Relaxed structures: Ga2O3

In Ga2O3, one Ga atom in 16 was replaced by Pd, Au or Bi. All runs used one cell of 40 atoms, in which the atoms and the lattice relaxed.

Pd substituting for Ga in Ga2O3 (R-3c), 1 in 16, spin-polarized, relaxed in HSE06:
40
Lattice="-0.021 -5.7465 -4.4925 -5.0588 2.8892 -4.5367 4.985 2.8709 -4.466" pbc="T T T"
Ga -0.084 0.009 -11.544
O -1.591 0.013 -10.151
O 0.696 -1.302 -10.116
O 0.673 1.307 -10.128
Ga -2.568 -1.414 -9.323
Ga 2.438 -1.435 -9.296
Ga -0.078 2.876 -9.3
Ga -0.042 0.005 -8.702
O -3.326 -2.735 -7.897
O 1.705 -2.747 -7.883
O -1.038 -1.418 -7.882
O 3.983 -1.449 -7.855
O -3.343 -0.12 -7.946
O 1.709 -0.122 -7.879
O -0.804 1.571 -7.885
O 1.469 2.882 -7.867
O -0.815 4.191 -7.88
Ga -0.036 -2.839 -7.066
Ga -2.55 1.408 -7.072
Ga 2.445 1.45 -7.036
Ga -2.57 -1.45 -6.485
Ga 2.495 -1.436 -6.454
Ga -0.057 2.882 -6.459
O -1.555 -2.875 -5.658
O 0.753 -1.591 -5.663
O -1.944 0.153 -5.698
O 0.735 -4.172 -5.619
O 3.235 0.129 -5.603
O -4.12 1.457 -5.641
O 0.981 1.474 -5.644
O 3.241 2.749 -5.621
O -1.774 2.755 -5.607
Pd -0.022 0.001 -4.714
Ga -2.563 1.443 -4.258
Ga -0.013 -2.909 -4.233
Ga 2.51 1.43 -4.182
O -0.775 -1.339 -3.391
O -0.801 1.322 -3.386
O 1.601 0.027 -3.237
Ga 0.015 0.004 -1.912

Pd substituting for Ga in Ga2O3 (R-3c), 1 in 16, spin-polarized, relaxed in PBEsol:
40
Lattice="-0.0194 -5.7694 -4.4939 -5.0751 2.8998 -4.5351 5.0062 2.8825 -4.4693" pbc="T T T"
Ga -0.078 0.008 -11.552
O -1.587 0.012 -10.151
O 0.701 -1.304 -10.12
O 0.678 1.308 -10.131
Ga -2.573 -1.422 -9.329
Ga 2.452 -1.441 -9.303
Ga -0.072 2.888 -9.307
Ga -0.04 0.005 -8.7
O 1.718 -2.754 -7.885
O -3.333 -2.744 -7.899
O 3.998 -1.456 -7.861
O -1.044 -1.424 -7.883
O -3.349 -0.126 -7.943
O 1.719 -0.128 -7.881
O -0.801 1.58 -7.884
O 1.472 2.893 -7.871
O -0.813 4.203 -7.883
Ga -0.032 -2.85 -7.073
Ga -2.555 1.414 -7.076
Ga 2.457 1.454 -7.046
Ga -2.576 -1.456 -6.481
Ga 2.507 -1.442 -6.452
Ga -0.054 2.893 -6.456
O -1.555 -2.887 -5.659
O 0.758 -1.604 -5.662
O -1.947 0.155 -5.692
O 0.739 -4.185 -5.623
O 3.251 0.132 -5.61
O -4.126 1.462 -5.642
O 0.995 1.483 -5.643
O -1.779 2.761 -5.608
O 3.252 2.756 -5.624
Pd -0.02 0.001 -4.721
Ga -2.57 1.449 -4.251
Ga -0.011 -2.92 -4.23
Ga 2.519 1.436 -4.184
O -0.773 -1.345 -3.384
O -0.804 1.325 -3.379
O 1.608 0.03 -3.236
Ga 0.013 0.004 -1.916

Pd substituting for Ga in Ga2O3 (R-3c), 1 in 16, spin-polarized, relaxed in r2SCAN:
40
Lattice="-0.0195 -5.7536 -4.4938 -5.0617 2.8924 -4.5358 4.9922 2.8747 -4.4693" pbc="T T T"
Ga -0.078 0.009 -11.547
O -1.587 0.011 -10.152
O 0.701 -1.302 -10.12
O 0.677 1.308 -10.131
Ga -2.567 -1.417 -9.326
Ga 2.445 -1.438 -9.3
Ga -0.072 2.88 -9.304
Ga -0.039 0.005 -8.704
O 1.711 -2.751 -7.888
O -3.326 -2.739 -7.897
O 3.99 -1.452 -7.858
O -1.036 -1.418 -7.882
O -3.344 -0.12 -7.947
O 1.712 -0.124 -7.88
O -0.801 1.572 -7.884
O 1.473 2.887 -7.873
O -0.812 4.196 -7.882
Ga -0.032 -2.842 -7.069
Ga -2.55 1.41 -7.075
Ga 2.449 1.452 -7.041
Ga -2.571 -1.453 -6.486
Ga 2.504 -1.438 -6.458
Ga -0.056 2.889 -6.463
O -1.554 -2.877 -5.656
O 0.763 -1.607 -5.668
O -1.952 0.153 -5.698
O 0.738 -4.179 -5.62
O 3.241 0.127 -5.604
O -4.122 1.46 -5.641
O 0.993 1.488 -5.649
O -1.772 2.758 -5.606
O 3.248 2.753 -5.623
Pd -0.021 0.001 -4.725
Ga -2.564 1.446 -4.257
Ga -0.012 -2.914 -4.233
Ga 2.514 1.432 -4.185
O -0.775 -1.349 -3.381
O -0.806 1.329 -3.377
O 1.609 0.03 -3.235
Ga 0.014 0.004 -1.919

Pd substituting for Ga in Ga2O3 (R-3c), 1 in 16, spin-polarized, relaxed in r2SCAN+D3(BJ)-ATM:
40
Lattice="-0.0188 -5.745 -4.4846 -5.0524 2.8876 -4.5251 4.9851 2.8704 -4.4609" pbc="T T T"
Ga -0.075 0.008 -11.523
O 0.702 -1.301 -10.099
O -1.582 0.011 -10.13
O 0.678 1.306 -10.11
Ga -2.561 -1.416 -9.306
Ga 2.443 -1.436 -9.282
Ga -0.07 2.875 -9.284
Ga -0.038 0.005 -8.685
O -3.319 -2.735 -7.88
O 1.71 -2.747 -7.871
O -1.033 -1.417 -7.865
O -3.337 -0.121 -7.929
O 1.711 -0.123 -7.864
O -0.798 1.569 -7.867
O 1.472 2.882 -7.857
O -0.809 4.19 -7.865
O 3.986 -1.45 -7.843
Ga -0.03 -2.838 -7.055
Ga -2.544 1.408 -7.059
Ga 2.447 1.449 -7.027
Ga -2.565 -1.451 -6.472
Ga 2.501 -1.436 -6.445
Ga -0.055 2.885 -6.449
O 0.763 -1.604 -5.656
O -1.947 0.152 -5.684
O 0.738 -4.173 -5.61
O -1.551 -2.873 -5.643
O 3.237 0.127 -5.594
O -4.114 1.458 -5.628
O 0.993 1.486 -5.637
O 3.244 2.749 -5.612
O -1.767 2.753 -5.593
Pd -0.02 0.001 -4.716
Ga -0.012 -2.91 -4.224
Ga -2.559 1.444 -4.247
Ga 2.511 1.43 -4.178
O -0.773 -1.347 -3.373
O -0.805 1.327 -3.369
O 1.607 0.031 -3.229
Ga 0.014 0.004 -1.916

Au substituting for Ga in Ga2O3 (R-3c), 1 in 16, spin-polarized, relaxed in HSE06:
{"group": "R3", "cell": {"a": 10.035, "c": 13.533}, "sites": [["Au", "3a", 0, 0, 0.6451], ["Ga", "3a", 0, 0, 0.1459], ["Ga", "3a", 0, 0, 0.356], ["Ga", "3a", 0, 0, 0.8584], ["Ga", "9b", 0.002, 0.4987, 0.1434], ["Ga", "9b", 0.0042, 0.5039, 0.8539], ["Ga", "9b", 0.1664, 0.3343, 0.9773], ["Ga", "9b", 0.1687, 0.83, 0.6875], ["O", "9b", 0.0011, 0.653, 0.2519], ["O", "9b", 0.0018, 0.3487, 0.7475], ["O", "9b", 0.0042, 0.8428, 0.7557], ["O", "9b", 0.0162, 0.1977, 0.5788], ["O", "9b", 0.0163, 0.8352, 0.0841], ["O", "9b", 0.1509, 0.0009, 0.2499], ["O", "9b", 0.1677, 0.6823, 0.0839], ["O", "9b", 0.1681, 0.4883, 0.5842]]}

Au substituting for Ga in Ga2O3 (R-3c), 1 in 16, spin-polarized, relaxed in PBEsol:
{"group": "R3", "cell": {"a": 10.075, "c": 13.538}, "sites": [["Au", "3a", 0, 0, 0.6441], ["Ga", "3a", 0, 0, 0.1454], ["Ga", "3a", 0, 0, 0.3563], ["Ga", "3a", 0, 0, 0.858], ["Ga", "9b", 0.002, 0.4988, 0.1431], ["Ga", "9b", 0.0043, 0.5038, 0.8542], ["Ga", "9b", 0.1664, 0.3342, 0.9769], ["Ga", "9b", 0.1688, 0.8302, 0.6879], ["O", "9b", 0.0012, 0.6526, 0.2518], ["O", "9b", 0.0018, 0.3492, 0.7476], ["O", "9b", 0.0047, 0.8431, 0.7562], ["O", "9b", 0.0166, 0.8352, 0.0839], ["O", "9b", 0.0167, 0.1989, 0.5792], ["O", "9b", 0.1505, 0.001, 0.25], ["O", "9b", 0.1677, 0.6828, 0.0841], ["O", "9b", 0.168, 0.4879, 0.584]]}

Au substituting for Ga in Ga2O3 (R-3c), 1 in 16, spin-polarized, relaxed in r2SCAN:
{"group": "R3", "cell": {"a": 10.046, "c": 13.534}, "sites": [["Au", "3a", 0, 0, 0.6439], ["Ga", "3a", 0, 0, 0.1458], ["Ga", "3a", 0, 0, 0.3561], ["Ga", "3a", 0, 0, 0.8579], ["Ga", "9b", 0.0019, 0.4986, 0.1432], ["Ga", "9b", 0.0045, 0.5041, 0.8539], ["Ga", "9b", 0.1663, 0.3342, 0.9772], ["Ga", "9b", 0.1687, 0.83, 0.6876], ["O", "9b", 0.0013, 0.6531, 0.2521], ["O", "9b", 0.0019, 0.3488, 0.7475], ["O", "9b", 0.0046, 0.8425, 0.7561], ["O", "9b", 0.0163, 0.8352, 0.0841], ["O", "9b", 0.0163, 0.1992, 0.5788], ["O", "9b", 0.1509, 0.0011, 0.25], ["O", "9b", 0.1678, 0.6823, 0.0842], ["O", "9b", 0.1682, 0.4886, 0.5841]]}

Au substituting for Ga in Ga2O3 (R-3c), 1 in 16, spin-polarized, relaxed in r2SCAN+D3(BJ)-ATM:
{"group": "R3", "cell": {"a": 10.031, "c": 13.505}, "sites": [["Au", "3a", 0, 0, 0.6438], ["Ga", "3a", 0, 0, 0.1457], ["Ga", "3a", 0, 0, 0.3561], ["Ga", "3a", 0, 0, 0.8577], ["Ga", "9b", 0.0018, 0.4986, 0.1432], ["Ga", "9b", 0.0045, 0.5041, 0.8539], ["Ga", "9b", 0.1663, 0.3342, 0.9771], ["Ga", "9b", 0.1688, 0.83, 0.6876], ["O", "9b", 0.0014, 0.6531, 0.2521], ["O", "9b", 0.0019, 0.3488, 0.7475], ["O", "9b", 0.0047, 0.8425, 0.7562], ["O", "9b", 0.0162, 0.8352, 0.0841], ["O", "9b", 0.0163, 0.1993, 0.5789], ["O", "9b", 0.1509, 0.0011, 0.25], ["O", "9b", 0.1678, 0.6823, 0.0842], ["O", "9b", 0.1682, 0.4886, 0.5841]]}

Bi substituting for Ga in Ga2O3 (R-3c), 1 in 16, relaxed in HSE06:
{"group": "R3", "cell": {"a": 10.116, "c": 13.547}, "sites": [["Bi", "3a", 0, 0, 0.6271], ["Ga", "3a", 0, 0, 0.147], ["Ga", "3a", 0, 0, 0.3566], ["Ga", "3a", 0, 0, 0.8559], ["Ga", "9b", 0.0004, 0.498, 0.6429], ["Ga", "9b", 0.0092, 0.5062, 0.8535], ["Ga", "9b", 0.1635, 0.3359, 0.4758], ["Ga", "9b", 0.1701, 0.827, 0.6883], ["O", "9b", 0.0021, 0.6547, 0.2544], ["O", "9b", 0.0041, 0.843, 0.7545], ["O", "9b", 0.0046, 0.3518, 0.7465], ["O", "9b", 0.0167, 0.2157, 0.5786], ["O", "9b", 0.0167, 0.8362, 0.0857], ["O", "9b", 0.1502, 0.0032, 0.2512], ["O", "9b", 0.1685, 0.6804, 0.0885], ["O", "9b", 0.1716, 0.4939, 0.5846]]}

Bi substituting for Ga in Ga2O3 (R-3c), 1 in 16, relaxed in PBEsol:
{"group": "R3", "cell": {"a": 10.153, "c": 13.545}, "sites": [["Bi", "3a", 0, 0, 0.626], ["Ga", "3a", 0, 0, 0.1464], ["Ga", "3a", 0, 0, 0.3568], ["Ga", "3a", 0, 0, 0.8557], ["Ga", "9b", 0.0005, 0.4985, 0.6426], ["Ga", "9b", 0.0091, 0.5059, 0.8538], ["Ga", "9b", 0.1643, 0.3363, 0.4759], ["Ga", "9b", 0.1704, 0.8277, 0.689], ["O", "9b", 0.0022, 0.654, 0.2538], ["O", "9b", 0.0041, 0.3523, 0.747], ["O", "9b", 0.0046, 0.8439, 0.7546], ["O", "9b", 0.0169, 0.2162, 0.5793], ["O", "9b", 0.0171, 0.8363, 0.0852], ["O", "9b", 0.1499, 0.0033, 0.2511], ["O", "9b", 0.1683, 0.6807, 0.0883], ["O", "9b", 0.1716, 0.4933, 0.5844]]}

Bi substituting for Ga in Ga2O3 (R-3c), 1 in 16, relaxed in r2SCAN:
{"group": "R3", "cell": {"a": 10.126, "c": 13.538}, "sites": [["Bi", "3a", 0, 0, 0.6255], ["Ga", "3a", 0, 0, 0.1467], ["Ga", "3a", 0, 0, 0.3566], ["Ga", "3a", 0, 0, 0.8553], ["Ga", "9b", 0.0006, 0.4983, 0.6428], ["Ga", "9b", 0.0094, 0.5061, 0.8536], ["Ga", "9b", 0.1637, 0.3363, 0.4759], ["Ga", "9b", 0.1702, 0.8274, 0.6885], ["O", "9b", 0.0022, 0.6546, 0.2542], ["O", "9b", 0.0043, 0.8432, 0.7544], ["O", "9b", 0.0045, 0.3521, 0.7468], ["O", "9b", 0.0166, 0.8361, 0.0855], ["O", "9b", 0.0167, 0.2166, 0.5792], ["O", "9b", 0.1503, 0.0033, 0.2512], ["O", "9b", 0.1685, 0.6802, 0.0887], ["O", "9b", 0.1718, 0.4941, 0.5845]]}

Bi substituting for Ga in Ga2O3 (R-3c), 1 in 16, relaxed in r2SCAN+D3(BJ)-ATM:
{"group": "R3", "cell": {"a": 10.111, "c": 13.501}, "sites": [["Bi", "3a", 0, 0, 0.6247], ["Ga", "3a", 0, 0, 0.1466], ["Ga", "3a", 0, 0, 0.3566], ["Ga", "3a", 0, 0, 0.8548], ["Ga", "9b", 0.0008, 0.4984, 0.6427], ["Ga", "9b", 0.0094, 0.5062, 0.8537], ["Ga", "9b", 0.1638, 0.3364, 0.4759], ["Ga", "9b", 0.1703, 0.8276, 0.6886], ["O", "9b", 0.0021, 0.6545, 0.2541], ["O", "9b", 0.0042, 0.8434, 0.7542], ["O", "9b", 0.0045, 0.3523, 0.747], ["O", "9b", 0.0166, 0.8361, 0.0854], ["O", "9b", 0.0166, 0.2169, 0.5796], ["O", "9b", 0.1503, 0.0035, 0.2513], ["O", "9b", 0.1685, 0.6801, 0.0889], ["O", "9b", 0.1719, 0.4942, 0.5843]]}
